Relaxed structures: SiGe

One point defect at a time was put into SiGe: Si vacancy; Ge vacancy; Si-on-Ge antisite. The perfect cell has 54 atoms. Its lattice was held, and the atoms relaxed.

A neutral Ge vacancy in SiGe (F-43m), 54-atom cell, spin-polarized, relaxed in PBEsol (GPAW):
{"group": "F-43m", "cell": {"a": 16.672}, "sites": [["Ge", "16e", 0.1666, 0.1666, 0.6666], ["Ge", "16e", 0.1667, 0.1667, 0.3333], ["Ge", "24f", 0, 0, 0.3328], ["Ge", "48h", 0.0007, 0.164, 0.836], ["Si", "4c", 0.25, 0.25, 0.25], ["Si", "16e", 0.0736, 0.0736, 0.9264], ["Si", "16e", 0.0831, 0.0831, 0.5831], ["Si", "24g", 0.0836, 0.25, 0.75], ["Si", "48h", 0.0835, 0.0835, 0.2494]]}

A neutral Si-on-Ge antisite in SiGe (F-43m), 54-atom cell, relaxed in r2SCAN (VASP):
{"group": "F-43m", "cell": {"a": 16.63}, "sites": [["Ge", "16e", 0.1667, 0.1667, 0.6667], ["Ge", "16e", 0.1667, 0.1667, 0.3333], ["Ge", "24f", 0, 0, 0.3333], ["Ge", "48h", 0, 0.1664, 0.1664], ["Si", "4a", 0, 0, 0], ["Si", "4c", 0.25, 0.25, 0.25], ["Si", "16e", 0.0822, 0.0822, 0.9178], ["Si", "16e", 0.0833, 0.0833, 0.5833], ["Si", "24g", 0.0833, 0.25, 0.75], ["Si", "48h", 0.0834, 0.25, 0.0834]]}
